Relaxed structures: Ge4SiC3

In Ge4SiC3, every Ge atom was replaced by Sn or Pb. Each began in the structure of Ge4SiC3, and the atoms and the lattice relaxed within its symmetry.

Ge4SiC3 (R3m), unstable to distortion according to a learned potential, relaxed in r2SCAN (VASP):
{"group": "R3m", "cell": {"a": 3.488, "c": 34.503}, "sites": [["C", "3a", 0, 0, 0.3072], ["C", "3a", 0, 0, 0.4985], ["C", "3a", 0, 0, 0.8191], ["Ge", "3a", 0, 0, 0.0628], ["Ge", "3a", 0, 0, 0.5551], ["Ge", "3a", 0, 0, 0.7628], ["Ge", "3a", 0, 0, 0.9921], ["Si", "3a", 0, 0, 0.2524]]}

Ge4SiC3 (R3m), unstable to distortion according to a learned potential, relaxed in PBEsol (VASP):
{"group": "R3m", "cell": {"a": 3.422, "c": 34.948}, "sites": [["C", "3a", 0, 0, 0.3073], ["C", "3a", 0, 0, 0.4982], ["C", "3a", 0, 0, 0.8196], ["Ge", "3a", 0, 0, 0.0619], ["Ge", "3a", 0, 0, 0.554], ["Ge", "3a", 0, 0, 0.764], ["Ge", "3a", 0, 0, 0.9918], ["Si", "3a", 0, 0, 0.2532]]}

Sn4SiC3 (R3m), unstable to distortion according to a learned potential, relaxed in r2SCAN (VASP):
{"group": "R3m", "cell": {"a": 3.113, "c": 51.721}, "sites": [["C", "3a", 0, 0, 0.303], ["C", "3a", 0, 0, 0.498], ["C", "3a", 0, 0, 0.8224], ["Si", "3a", 0, 0, 0.2683], ["Sn", "3a", 0, 0, 0.0476], ["Sn", "3a", 0, 0, 0.5421], ["Sn", "3a", 0, 0, 0.7782], ["Sn", "3a", 0, 0, 0.9905]]}

Sn4SiC3 (R3m), unstable to distortion according to a learned potential, relaxed in PBEsol (VASP):
{"group": "R3m", "cell": {"a": 3.067, "c": 50.424}, "sites": [["C", "3a", 0, 0, 0.301], ["C", "3a", 0, 0, 0.4985], ["C", "3a", 0, 0, 0.8236], ["Si", "3a", 0, 0, 0.2652], ["Sn", "3a", 0, 0, 0.0495], ["Sn", "3a", 0, 0, 0.5444], ["Sn", "3a", 0, 0, 0.7776], ["Sn", "3a", 0, 0, 0.9903]]}
